Relaxed structures: BaSrGe4P4

In BaSrGe4P4, every P atom was replaced by As or Sb. Each began in the structure of BaSrGe4P4, and the atoms and the lattice relaxed within its symmetry.

BaSrGe4P4 (P2/m), relaxed in LDA (GPAW):
{"group": "P2/m", "cell": {"a": 6.669, "b": 3.864, "c": 8.675, "beta": 104.68}, "sites": [["Ba", "1a", 0, 0, 0], ["Ge", "2m", 0.2044, 0, 0.6108], ["Ge", "2n", 0.2929, 0.5, 0.3802], ["P", "2m", 0.4228, 0, 0.2468], ["P", "2n", 0.0897, 0.5, 0.7474], ["Sr", "1e", 0.5, 0.5, 0]]}

BaSrGe4P4 (P2/m), relaxed in vdW-DF3-opt1 (Quantum ESPRESSO):
{"group": "P2/m", "cell": {"a": 6.762, "b": 3.916, "c": 8.822, "beta": 104.67}, "sites": [["Ba", "1a", 0, 0, 0], ["Ge", "2m", 0.2058, 0, 0.6147], ["Ge", "2n", 0.292, 0.5, 0.3769], ["P", "2m", 0.4218, 0, 0.2434], ["P", "2n", 0.0908, 0.5, 0.7507], ["Sr", "1e", 0.5, 0.5, 0]]}

BaSrGe4As4 (P2/m), relaxed in rVV10 (our DFT code):
{"group": "P2/m", "cell": {"a": 7.147, "b": 4.136, "c": 9.231, "beta": 104.84}, "sites": [["As", "2m", 0.4201, 0, 0.2376], ["As", "2n", 0.0927, 0.5, 0.7565], ["Ba", "1a", 0, 0, 0], ["Ge", "2m", 0.2066, 0, 0.6173], ["Ge", "2n", 0.2915, 0.5, 0.3735], ["Sr", "1e", 0.5, 0.5, 0]]}

BaSrGe4As4 (P2/m), relaxed in LDA (GPAW):
{"group": "P2/m", "cell": {"a": 6.909, "b": 4.002, "c": 8.777, "beta": 105.08}, "sites": [["As", "2m", 0.4235, 0, 0.2473], ["As", "2n", 0.0897, 0.5, 0.7475], ["Ba", "1a", 0, 0, 0], ["Ge", "2m", 0.2021, 0, 0.6057], ["Ge", "2n", 0.2948, 0.5, 0.3849], ["Sr", "1e", 0.5, 0.5, 0]]}

BaSrGe4As4 (P2/m), relaxed in vdW-DF3-opt1 (Quantum ESPRESSO):
{"group": "P2/m", "cell": {"a": 7.008, "b": 4.059, "c": 8.93, "beta": 104.99}, "sites": [["As", "2m", 0.4218, 0, 0.2439], ["As", "2n", 0.0916, 0.5, 0.7504], ["Ba", "1a", 0, 0, 0], ["Ge", "2m", 0.205, 0, 0.6092], ["Ge", "2n", 0.2922, 0.5, 0.3811], ["Sr", "1e", 0.5, 0.5, 0]]}

BaSrGe4Sb4 (P2/m), relaxed in rVV10 (our DFT code):
{"group": "P2/m", "cell": {"a": 7.589, "b": 4.398, "c": 9.592, "beta": 105.2}, "sites": [["Ba", "1a", 0, 0, 0], ["Ge", "2m", 0.2011, 0, 0.6051], ["Ge", "2n", 0.2947, 0.5, 0.3834], ["Sb", "2m", 0.4233, 0, 0.2456], ["Sb", "2n", 0.0902, 0.5, 0.7494], ["Sr", "1e", 0.5, 0.5, 0]]}

BaSrGe4Sb4 (P2/m), relaxed in LDA (GPAW):
{"group": "P2/m", "cell": {"a": 7.318, "b": 4.238, "c": 9.172, "beta": 105.35}, "sites": [["Ba", "1a", 0, 0, 0], ["Ge", "2m", 0.1972, 0, 0.5941], ["Ge", "2n", 0.2978, 0.5, 0.3939], ["Sb", "2m", 0.4263, 0, 0.2541], ["Sb", "2n", 0.0879, 0.5, 0.7415], ["Sr", "1e", 0.5, 0.5, 0]]}

BaSrGe4Sb4 (P2/m), relaxed in vdW-DF3-opt1 (Quantum ESPRESSO):
{"group": "P2/m", "cell": {"a": 7.431, "b": 4.303, "c": 9.326, "beta": 105.31}, "sites": [["Ba", "1a", 0, 0, 0], ["Ge", "2m", 0.1986, 0, 0.5978], ["Ge", "2n", 0.2955, 0.5, 0.3897], ["Sb", "2m", 0.4251, 0, 0.2509], ["Sb", "2n", 0.0894, 0.5, 0.7447], ["Sr", "1e", 0.5, 0.5, 0]]}

BaSrGe4As4 (P2/m), held on the lattice of BaSrGe4P4, relaxed in r2SCAN+rVV10 (our DFT code):
{"group": "P2/m", "cell": {"a": 6.747, "b": 3.903, "c": 8.859, "beta": 104.62}, "sites": [["As", "2m", 0.4233, 0, 0.2472], ["As", "2n", 0.0903, 0.5, 0.7474], ["Ba", "1a", 0, 0, 0], ["Ge", "2m", 0.2016, 0, 0.6042], ["Ge", "2n", 0.2941, 0.5, 0.3849], ["Sr", "1e", 0.5, 0.5, 0]]}

BaSrGe4As4 (P2/m), held on the lattice of BaSrGe4P4, relaxed in rVV10 (our DFT code):
{"group": "P2/m", "cell": {"a": 6.886, "b": 3.984, "c": 9.117, "beta": 104.48}, "sites": [["As", "2m", 0.4215, 0, 0.2404], ["As", "2n", 0.0923, 0.5, 0.7535], ["Ba", "1a", 0, 0, 0], ["Ge", "2m", 0.204, 0, 0.6103], ["Ge", "2n", 0.2929, 0.5, 0.3786], ["Sr", "1e", 0.5, 0.5, 0]]}

BaSrGe4As4 (P2/m), held on the lattice of BaSrGe4P4, relaxed in LDA (GPAW):
{"group": "P2/m", "cell": {"a": 6.67, "b": 3.865, "c": 8.675, "beta": 104.73}, "sites": [["As", "2m", 0.4241, 0, 0.2476], ["As", "2n", 0.0904, 0.5, 0.7466], ["Ba", "1a", 0, 0, 0], ["Ge", "2m", 0.2008, 0, 0.6007], ["Ge", "2n", 0.2957, 0.5, 0.3879], ["Sr", "1e", 0.5, 0.5, 0]]}

BaSrGe4As4 (P2/m), held on the lattice of BaSrGe4P4, relaxed in vdW-DF3-opt1 (Quantum ESPRESSO):
{"group": "P2/m", "cell": {"a": 6.764, "b": 3.915, "c": 8.822, "beta": 104.67}, "sites": [["As", "2m", 0.4234, 0, 0.245], ["As", "2n", 0.0915, 0.5, 0.7489], ["Ba", "1a", 0, 0, 0], ["Ge", "2m", 0.2017, 0, 0.6029], ["Ge", "2n", 0.2946, 0.5, 0.3845], ["Sr", "1e", 0.5, 0.5, 0]]}
